MnPtF4 (I4/mcm)

The starting structure is that of PbPdF4 (I4/mcm), with Pb replaced by Mn, and Pd replaced by Pt.

VASP relaxed the atoms and the lattice in PBE+U, with PBE PAW potentials (F, Mn_pv, Pt), a 520 eV cutoff, Gaussian smearing of 0.05 eV, U = 3.9 eV on Mn d and 6×6×6 k-points along the computed cell's own vectors. r2SCAN was run once at that geometry, with no U, from the same starting spins. The spins are collinear and spin–orbit coupling is left out, so no moment has an orbital part. An atom's moment is the part within a sphere round it, so the atoms' moments needn't add up to the cell's. In a test, such moments on V to Ni lay typically 0.2 to 0.4 μB from measured ordered moments. In a test, a search of spin orders like the one below ended with antiparallel spins for three in four known antiferromagnets, and with parallel ones for seven in eight ferromagnets.

Computing times, on virtual CPUs of a shared Intel Xeon server
Method | k-points | Work | Runs | Total CPU time
PBE+U (VASP) | 6×6×6 | 1 cell of 12 atoms, relaxed | 7 | 1.8 h
r2SCAN (VASP) | 6×6×6 | 1 cell of 12 atoms, fixed geometry | 1 | 43 min
A total includes any relaxation, mostly from another method's geometry, and further runs for band edges, spin states, other properties or references, whose cells and meshes can differ.

The PBE+U formation energy is against the pure elements, each relaxed by the same method but with no U on Mn. It includes the fitted corrections of Wang et al. (2021) that the Materials Project uses: −0.462 eV for each F and −1.668 eV for each Mn. In a test on known compounds, such values lay typically 0.05 eV per atom from measured enthalpies, and over 0.18 in one case of ten. It doesn't show whether the crystal is stable against other compounds.

The crystal is tetragonal (I4/mcm). Its 12-atom cell in JSON:
{"lattice_angstrom": [[-2.7135, 2.7135, 5.3091], [2.7135, -2.7135, 5.3091], [2.7135, 2.7135, -5.3091]], "species": ["F", "F", "F", "F", "F", "F", "F", "F", "Mn", "Mn", "Pt", "Pt"], "fractional": [[0.9701, 0.4701, 0.1533], [0.6832, 0.1832, 0.1533], [0.0299, 0.5299, 0.8467], [0.5299, 0.6832, 0.5], [0.3168, 0.8168, 0.8467], [0.8168, 0.9701, 0.5], [0.4701, 0.3168, 0.5], [0.1832, 0.0299, 0.5], [0.25, 0.25, 0.0], [0.75, 0.75, 0.0], [0.5, 0.0, 0.5], [0.0, 0.5, 0.5]]}

Spin moments in μB, in the same order of atoms:
PBE+U: 0.00 0.00 0.00 0.00 0.00 0.00 0.00 0.00 4.70 −4.70 0.00 0.00
r2SCAN: 0.00 0.00 0.00 0.00 0.00 0.00 0.00 0.00 4.64 −4.64 0.00 0.00

Net spin moment of the 12-atom cell: PBE+U gives 0.00 μB, r2SCAN gives 0.00 μB
Formation energy: PBE+U gives −2.021 eV/atom
Volume: PBE+U gives 13.03 Å³ per atom

In PBE+U the state given has antiparallel spins that cancel, and a gap at the computed k-points. Its spins started with sizes of 5 μB on Mn. The crystal was first relaxed from a start with parallel spins, and two other patterns of signs were then tried at that geometry. The lower lay 6 meV per atom of Mn below the first state, so it was relaxed in its turn and is the one given. The first had parallel spins, with a net moment of 10.00 μB for this cell. So small a difference leaves the true order open. The relaxation kept the symmetry of the atoms and their starting spins. Any distortions of under 0.02 Å were then averaged out.